Relaxed structures: TaW2Mo

One point defect at a time was put into TaW2Mo: Mo vacancy; W-on-Mo antisite; Ta vacancy. The perfect cell has 36 atoms. Its lattice was held, and the atoms relaxed.

TaW2Mo (Imm2), relaxed in PBEsol:
{"group": "Imm2", "cell": {"a": 3.173, "b": 4.496, "c": 8.972}, "sites": [["Mo", "2b", 0, 0.5, 0.7518], ["Ta", "2a", 0, 0, 0.0001], ["W", "2a", 0, 0, 0.4985], ["W", "2b", 0, 0.5, 0.2459]]}

A neutral Mo vacancy in TaW2Mo (Imm2), 36-atom cell, relaxed in r2SCAN:
{"group": "Imm2", "cell": {"a": 9.578, "b": 13.558, "c": 9.021}, "sites": [["Mo", "4c", 0.1668, 0.5, 0.7471], ["Mo", "4d", 0, 0.3331, 0.2479], ["Mo", "8e", 0.1668, 0.1658, 0.7478], ["Ta", "2b", 0, 0.5, 0.0002], ["Ta", "4c", 0.1629, 0, 0.4928], ["Ta", "4d", 0, 0.1658, 0.0011], ["Ta", "8e", 0.1677, 0.3339, 0.5006], ["W", "2a", 0, 0, 0.7537], ["W", "2b", 0, 0.5, 0.5017], ["W", "4c", 0.1656, 0, 0.0044], ["W", "4c", 0.1676, 0.5, 0.2545], ["W", "4d", 0, 0.1678, 0.5009], ["W", "4d", 0, 0.3324, 0.7553], ["W", "8e", 0.1646, 0.1655, 0.2558], ["W", "8e", 0.1673, 0.3336, 0.001]]}

A neutral Mo vacancy in TaW2Mo (Imm2), 36-atom cell, relaxed in PBEsol:
{"group": "Imm2", "cell": {"a": 9.52, "b": 13.488, "c": 8.972}, "sites": [["Mo", "4c", 0.1669, 0.5, 0.7475], ["Mo", "4d", 0, 0.3331, 0.2482], ["Mo", "8e", 0.1668, 0.1661, 0.7481], ["Ta", "2b", 0, 0.5, 0.0001], ["Ta", "4c", 0.1631, 0, 0.4934], ["Ta", "4d", 0, 0.1658, 0.0011], ["Ta", "8e", 0.1676, 0.3339, 0.5006], ["W", "2a", 0, 0, 0.7534], ["W", "2b", 0, 0.5, 0.5018], ["W", "4c", 0.1656, 0, 0.0041], ["W", "4c", 0.1677, 0.5, 0.2541], ["W", "4d", 0, 0.1678, 0.5011], ["W", "4d", 0, 0.3326, 0.7548], ["W", "8e", 0.1647, 0.1655, 0.2553], ["W", "8e", 0.1673, 0.3336, 0.001]]}

A neutral W-on-Mo antisite in TaW2Mo (Imm2), 36-atom cell, relaxed in r2SCAN:
{"group": "Imm2", "cell": {"a": 9.578, "b": 13.558, "c": 9.021}, "sites": [["Mo", "4c", 0.1668, 0.5, 0.7479], ["Mo", "4d", 0, 0.3334, 0.2478], ["Mo", "8e", 0.1666, 0.1667, 0.7478], ["Ta", "2b", 0, 0.5, 0.9998], ["Ta", "4c", 0.167, 0, 0.5004], ["Ta", "4d", 0, 0.1665, 0], ["Ta", "8e", 0.1666, 0.3333, 0.4998], ["W", "2a", 0, 0, 0.2473], ["W", "2a", 0, 0, 0.7545], ["W", "2b", 0, 0.5, 0.5015], ["W", "4c", 0.1665, 0.5, 0.2545], ["W", "4c", 0.1668, 0, 0.0011], ["W", "4d", 0, 0.1664, 0.5012], ["W", "4d", 0, 0.3332, 0.7544], ["W", "8e", 0.1666, 0.3333, 0.0016], ["W", "8e", 0.1668, 0.1667, 0.2544]]}

A neutral W-on-Mo antisite in TaW2Mo (Imm2), 36-atom cell, relaxed in PBEsol:
{"group": "Imm2", "cell": {"a": 9.52, "b": 13.488, "c": 8.972}, "sites": [["Mo", "4c", 0.1668, 0.5, 0.7483], ["Mo", "4d", 0, 0.3334, 0.2482], ["Mo", "8e", 0.1666, 0.1667, 0.7482], ["Ta", "2b", 0, 0.5, 0.9998], ["Ta", "4c", 0.1671, 0, 0.5004], ["Ta", "4d", 0, 0.1666, 0], ["Ta", "8e", 0.1666, 0.3333, 0.4998], ["W", "2a", 0, 0, 0.2477], ["W", "2a", 0, 0, 0.7541], ["W", "2b", 0, 0.5, 0.5016], ["W", "4c", 0.1665, 0.5, 0.2541], ["W", "4c", 0.1669, 0, 0.0011], ["W", "4d", 0, 0.1664, 0.5013], ["W", "4d", 0, 0.3332, 0.754], ["W", "8e", 0.1666, 0.3333, 0.0016], ["W", "8e", 0.1669, 0.1667, 0.254]]}

A neutral Ta vacancy in TaW2Mo (Imm2), 36-atom cell, relaxed in r2SCAN:
{"group": "Imm2", "cell": {"a": 9.578, "b": 13.558, "c": 9.021}, "sites": [["Mo", "2b", 0, 0.5, 0.248], ["Mo", "4c", 0.1638, 0, 0.7512], ["Mo", "4d", 0, 0.1653, 0.2467], ["Mo", "8e", 0.1676, 0.3333, 0.7472], ["Ta", "4c", 0.1663, 0.5, 0.4999], ["Ta", "4d", 0, 0.3322, 0.9999], ["Ta", "8e", 0.1672, 0.1659, 0.4997], ["W", "2a", 0, 0, 0.5011], ["W", "2b", 0, 0.5, 0.7544], ["W", "4c", 0.1633, 0, 0.2504], ["W", "4c", 0.1669, 0.5, 0.0016], ["W", "4d", 0, 0.1649, 0.7554], ["W", "4d", 0, 0.3322, 0.5015], ["W", "8e", 0.1627, 0.1639, 0.0017], ["W", "8e", 0.1677, 0.3335, 0.2554]]}

A neutral Ta vacancy in TaW2Mo (Imm2), 36-atom cell, relaxed in PBEsol:
{"group": "Imm2", "cell": {"a": 9.52, "b": 13.488, "c": 8.972}, "sites": [["Mo", "2b", 0, 0.5, 0.2484], ["Mo", "4c", 0.1639, 0, 0.7511], ["Mo", "4d", 0, 0.1655, 0.2472], ["Mo", "8e", 0.1675, 0.3335, 0.7475], ["Ta", "4c", 0.1667, 0.5, 0.4999], ["Ta", "4d", 0, 0.3323, 0.9999], ["Ta", "8e", 0.1672, 0.1662, 0.4998], ["W", "2a", 0, 0, 0.5011], ["W", "2b", 0, 0.5, 0.7538], ["W", "4c", 0.1634, 0, 0.2503], ["W", "4c", 0.1672, 0.5, 0.0016], ["W", "4d", 0, 0.165, 0.755], ["W", "4d", 0, 0.3324, 0.5015], ["W", "8e", 0.1629, 0.1641, 0.0017], ["W", "8e", 0.1676, 0.3336, 0.255]]}
